Fe6In2SnSb (P-6m2)

Fe6In2SnSb was derived from Ni6In2SnSb (P-6m2; itself made from Ni3InSb by substitution) by replacing Ni by Pd, then replacing Pd by Fe.

How was it computed?
Structure relaxed by r2SCAN in the program VASP. Relaxed separately: PBEsol (VASP) and the machine-learned potential SevenNet-0.

Computing times, on virtual CPUs of a shared Intel Xeon server
Method | k-points | One run
r2SCAN (VASP) | 9×9×3 | not given
PBEsol (VASP) | 9×9×3 | not given
SevenNet-0 | n/a | under 1 s on 1 CPU
PBEsol+DMFT (w2dynamics) | 10×10×4 | 15 min on 16 CPUs
One run is the wall time to compute the 10-atom cell from scratch, at fixed geometry with those k-points, plus any analysis of its bands, orbitals and charges, which differs between methods. DMFT's k-points and times are for primitive cells, which can have fewer atoms, and one run covers its bands and all the iterations of its loop.

r2SCAN tends to overstate a metal's moments. Bulk Fe6In2SnSb was computed with parallel spins. At its relaxed geometry under PBEsol, the lower of two antiparallel starts ends about 25 meV per magnetic atom higher, and no other order was tried. That test may not hold for r2SCAN, which finds much larger moments.

Where are the atoms?
The crystal is hexagonal (P-6m2). Its primitive cell in fractional coordinates:
a, b, c = 4.327, 4.327, 10.522 Å; α, β, γ = 90°, 90°, 120°
Fe 0.3333 0.6667 0.1151
Fe 0.3333 0.6667 0.8849
Fe 0 0 0
Fe 0.3333 0.6667 0.613
Fe 0.3333 0.6667 0.387
Fe 0 0 0.5
In 0 0 0.7489
In 0 0 0.2511
Sn 0.6667 0.3333 0.5
Sb 0.6667 0.3333 0

What is known of its stability?
At 0 K, SevenNet-0 finds it unstable, with imaginary vibration at the zone centre (down to 30i cm⁻¹). In r2SCAN it is unstable against its elements.

What does the calculation predict?
Property | r2SCAN | PBEsol | SevenNet-0
Formation energy (eV/atom) | 0.225 | 0.179 | 0.106
Spin moment per atom (μB) | 1.56 | 1.24 | n/a
Volume per atom (Å³) | 17.06 | 15.87 | 16.76
Bulk modulus (GPa) | n/a | n/a | 100

It has no band gap in r2SCAN, and the states at the Fermi level are mainly Fe d. Dynamical mean-field theory (PBEsol+DMFT in w2dynamics; U = 6.6 eV and J = 0.82 eV on Fe d; a static U of 2 eV on Sb p) describes the paramagnet at 600 K. Such results depend on U and J, and some true Mott insulators stay metals. The paramagnet is a metal whose carriers scatter strongly off the large moments of Fe, so no mass enhancement is given. It has unscreened d moments of up to 2.3 μB.